Hf5C4N (C2/m)

The starting structure is that of HfC (Fm-3m), with 1/5 of the C replaced by N in one ordered arrangement.

Method
The geometry is from r2SCAN (our DFT code, 500 eV cutoff) under symmetry constraints. Values from PBEsol (our DFT code) and the machine-learned potential PET-MAD-S 1.6 follow a separate relaxation.

Computing times, on virtual CPUs of a shared Intel Xeon server
Method | k-points | One run
r2SCAN (our DFT code) | 10×10×10 | 94 s on 6 CPUs
r2SCAN (VASP) | 10×10×10 | not given
PBEsol (our DFT code) | 10×10×10 | 2.6 min on 2 CPUs
r2SCAN+D3(BJ) (our DFT code) | 10×10×10 | 3.1 min on 2 CPUs
HSE06 (our DFT code) | 10×10×10 | 3.2 min on 16 CPUs
HISS (our DFT code) | 10×10×10 | 2.3 min on 16 CPUs
PET-MAD-S 1.6 | n/a | under 1 s on 1 CPU
One run is the wall time to compute the 10-atom cell from scratch, at fixed geometry with those k-points, plus any analysis of its bands, orbitals and charges, which differs between methods.

The formation energy's elemental references include diamond-cubic C. The density of states is a broadened average over interpolated bands, and can be 20% or more from the value at the Fermi level itself.

Structure
The crystal is monoclinic (C2/m). Its primitive cell in extended XYZ format, in Å:
10
Lattice="0 -3.2681 0 -5.4159 1.634 -0.0007 -1.478 1.634 -6.9647" pbc="T T T"
C -4.931 0 -2.772
C -4.424 1.634 -5.59
C -2.47 -1.634 -1.376
C -1.963 0 -4.193
N 0 0 0
Hf -3.923 0 -0.709
Hf -3.447 1.634 -3.483
Hf -2.971 0 -6.257
Hf -0.982 0 -2.095
Hf -5.912 0 -4.87

Properties
Property | r2SCAN | PBEsol | PET-MAD-S 1.6
Formation energy (eV/atom) | −1.345 | −1.224 | −1.338
Volume per atom (Å³) | 12.33 | 12.08 | 12.33
Bulk modulus (GPa) | n/a | n/a | 225
Density of states at E_F (states/eV per atom) | 0.14 | 0.16 | n/a
Highest phonon at Γ (cm⁻¹) | n/a | 673 | 652

It has no band gap in r2SCAN, and the states at the Fermi level are mainly Hf d and C p. It has none in HSE06 or HISS either.

Stability
At 0 K, PBEsol finds no imaginary vibration at the zone centre.